Computed properties of CeNi2SiGe (I4mm)

The starting structure is that of CeNi2Ge2 (I4/mmm), with 1/2 of the Ge replaced by Si in one ordered arrangement.

We optimised the atoms and lattice with plane-wave PBE in GPAW, keeping the symmetry. For comparison we relaxed it with the machine-learned potential SevenNet-l3i5.

Computing times, on virtual CPUs of a shared server
Method | k-points | One run
PBE (GPAW) | 10×10×10 | 2.6 min on 8 CPUs
SevenNet-l3i5 | n/a | under 1 s on 1 CPU
One run is the wall time to compute the 5-atom cell from scratch, at fixed geometry with those k-points, plus any analysis of its bands, orbitals and charges, which differs between methods.

The density of states is a broadened average over interpolated bands, and can be 20% or more from the value at the Fermi level itself. The orbitals' densities at the program's own Fermi level add up to more than the PBE density of states. Two such values in three are over 10% too low, and some by half. The properties listed below are for a state with no moment on Ni.

data_CeNi2SiGe
_symmetry_space_group_name_H-M 'I4mm'
_symmetry_Int_Tables_number 107
_cell_length_a 4.086
_cell_length_b 4.086
_cell_length_c 9.679
_cell_angle_alpha 90
_cell_angle_beta 90
_cell_angle_gamma 90
loop_
_atom_site_label
_atom_site_fract_x
_atom_site_fract_y
_atom_site_fract_z
Si1 0 0 0.3671
Ni1 0 0.5 0.2549
Ge1 0 0 0.6254
Ce1 0 0 0.9978

Property | Method and value
Formation energy (eV/atom) | PBE gives −0.736, SevenNet-l3i5 gives −0.746
Volume per atom (Å³) | PBE gives 16.16, SevenNet-l3i5 gives 16.08
Bulk modulus (GPa) | SevenNet-l3i5 gives 123
Density of states at E_F (states/eV per atom) | PBE gives 1.50

It has no band gap in PBE, and the states at the Fermi level are mainly Ce f and Ni d. In VASP, PBE gives a density of states at E_F of 1.37 states/eV per atom.

At 0 K, SevenNet-l3i5 finds no imaginary vibration in a supercell of 40 atoms.